Relaxed structures: C14H18Ag2Cl4N2

In C14H18Ag2Cl4N2, every N atom was replaced by P or As. Each began in the structure of C14H18Ag2Cl4N2, and the atoms and the lattice relaxed within its symmetry.

C14H18Ag2Cl4N2 (C2/m), relaxed in r2SCAN+D3(BJ):
{"group": "C2/m", "cell": {"a": 17.677, "b": 6.612, "c": 8.002, "beta": 109.02}, "sites": [["Ag", "2c", 0, 0, 0.5], ["Ag", "2d", 0, 0.5, 0.5], ["C", "4i", 0.0751, 0.5, 0.9242], ["C", "4i", 0.1406, 0.5, 0.8455], ["C", "4i", 0.1605, 0.5, 0.4003], ["C", "4i", 0.1815, 0.5, 0.5963], ["C", "4i", 0.2191, 0, 0.116], ["C", "4i", 0.2196, 0.5, 0.9556], ["C", "4i", 0.2385, 0, 0.2981], ["Cl", "4i", 0.0169, 0, 0.2245], ["Cl", "4i", 0.1369, 0, 0.632], ["H", "4i", 0.0166, 0.5, 0.8227], ["H", "4i", 0.096, 0.5, 0.3355], ["H", "4i", 0.1572, 0, 0.0306], ["H", "4i", 0.1926, 0, 0.3604], ["H", "4i", 0.2322, 0.5, 0.0972], ["H", "8j", 0.0789, 0.3661, 0.0064], ["H", "8j", 0.1852, 0.3667, 0.3564], ["N", "4i", 0.1222, 0.5, 0.6679]]}

C14H18Ag2Cl4P2 (C2/m), unstable to distortion according to a learned potential, relaxed in rVV10:
{"group": "C2/m", "cell": {"a": 18.8, "b": 6.599, "c": 8.243, "beta": 108.46}, "sites": [["Ag", "2c", 0, 0, 0.5], ["Ag", "2d", 0, 0.5, 0.5], ["C", "4i", 0.0931, 0.5, 0.0028], ["C", "4i", 0.1524, 0.5, 0.9159], ["C", "4i", 0.1925, 0.5, 0.4431], ["C", "4i", 0.2041, 0.5, 0.6321], ["C", "4i", 0.2133, 0, 0.0673], ["C", "4i", 0.225, 0, 0.2441], ["C", "4i", 0.2291, 0.5, 0.0066], ["Cl", "4i", 0.0023, 0, 0.7915], ["Cl", "4i", 0.1319, 0, 0.5833], ["H", "4i", 0.0366, 0.5, 0.9092], ["H", "4i", 0.1325, 0.5, 0.3691], ["H", "4i", 0.1556, 0, 0.9811], ["H", "4i", 0.1758, 0, 0.288], ["H", "4i", 0.2458, 0.5, 0.1462], ["H", "8j", 0.0978, 0.3645, 0.0835], ["H", "8j", 0.2178, 0.3657, 0.4047], ["P", "4i", 0.1244, 0.5, 0.6952]]}

C14H18Ag2Cl4As2 (C2/m), unstable to distortion according to a learned potential, relaxed in rVV10:
{"group": "C2/m", "cell": {"a": 20.368, "b": 5.645, "c": 8.695, "beta": 101.14}, "sites": [["Ag", "2c", 0, 0, 0.5], ["Ag", "2d", 0, 0.5, 0.5], ["As", "4i", 0.1137, 0.5, 0.6995], ["C", "4i", 0.0897, 0.5, 0.0185], ["C", "4i", 0.1424, 0.5, 0.9214], ["C", "4i", 0.1904, 0.5, 0.4522], ["C", "4i", 0.1958, 0.5, 0.6257], ["C", "4i", 0.2102, 0.5, 0.9824], ["C", "4i", 0.2377, 0, 0.1034], ["C", "4i", 0.2442, 0, 0.2672], ["Cl", "4i", 0.0606, 0, 0.2878], ["Cl", "4i", 0.1331, 0, 0.7207], ["H", "4i", 0.0395, 0.5, 0.9451], ["H", "4i", 0.1383, 0.5, 0.3885], ["H", "4i", 0.187, 0, 0.0338], ["H", "4i", 0.1973, 0, 0.3118], ["H", "4i", 0.226, 0.5, 0.1101], ["H", "8j", 0.0936, 0.3424, 0.0951], ["H", "8j", 0.2155, 0.3448, 0.4141]]}
